Crystal record: Y2Cr2Si3 (C2/m)

Y2Cr2Si3 was built from Y2Cr2C3 (C2/m) by replacing C by Si.

r2SCAN: meta-GGA DFT (our DFT code), gave the structure
HSE06: hybrid DFT (our DFT code), at the r2SCAN geometry
PBEsol: plane-wave DFT (our DFT code), relaxed for itself
PET-OMat-S: machine-learned potential, relaxed for itself

Computing times, on virtual CPUs of a shared AMD EPYC server
Method | k-points | One run
r2SCAN (our DFT code) | 11×11×7 | 2.7 min on 1 CPU
r2SCAN (VASP) | 11×11×7 | not given
PBEsol (our DFT code) | 11×11×7 | 82 s on 1 CPU
revTPSS (VASP) | 11×11×7 | not given
HSE06 (our DFT code) | 9×9×6 | 58 s on 8 CPUs
HSEsol (our DFT code) | 9×9×6 | 68 s on 8 CPUs
PET-OMat-S | n/a | under 1 s on 1 CPU
One run is the wall time to compute the 7-atom cell from scratch, at fixed geometry with those k-points, plus any analysis of its bands, orbitals and charges, which differs between methods.

The cell's proportions changed by 62% as it relaxed. A machine-learned potential finds that this structure, once disturbed, distorts and gains at least 54 meV per atom. The properties listed below are for a state with no moment on Cr. HSE06 tends to make a metal's bands too wide and its moments too large, so a GGA is often nearer to measurement. The density of states is a broadened average over interpolated bands, and can be 20% or more from the value at the Fermi level itself.

Property | r2SCAN | HSE06 | PBEsol | PET-OMat-S
Formation energy (eV/atom) | −0.208 | n/a | −0.290 | −0.279
Volume per atom (Å³) | 19.03 | n/a | 18.48 | 18.95
Bulk modulus (GPa) | n/a | n/a | n/a | 91
Density of states at E_F (states/eV per atom) | 0.61 | 0.44 | 0.72 | n/a
Highest phonon at Γ (cm⁻¹) | n/a | n/a | 411 | 420

It has no band gap in r2SCAN. It has none in HSE06 or HSEsol either.

At 0 K, PBEsol finds almost no stiffness against one strain.

data_Y2Cr2Si3
_symmetry_space_group_name_H-M 'C2/m'
_symmetry_Int_Tables_number 12
_cell_length_a 9.597
_cell_length_b 4.04
_cell_length_c 7.683
_cell_angle_alpha 90
_cell_angle_beta 116.58
_cell_angle_gamma 90
loop_
_atom_site_label
_atom_site_fract_x
_atom_site_fract_y
_atom_site_fract_z
Si1 0 0 0
Si2 0.2699 0 0.2621
Cr1 0.7777 0 0.084
Y1 0.5768 0 0.3117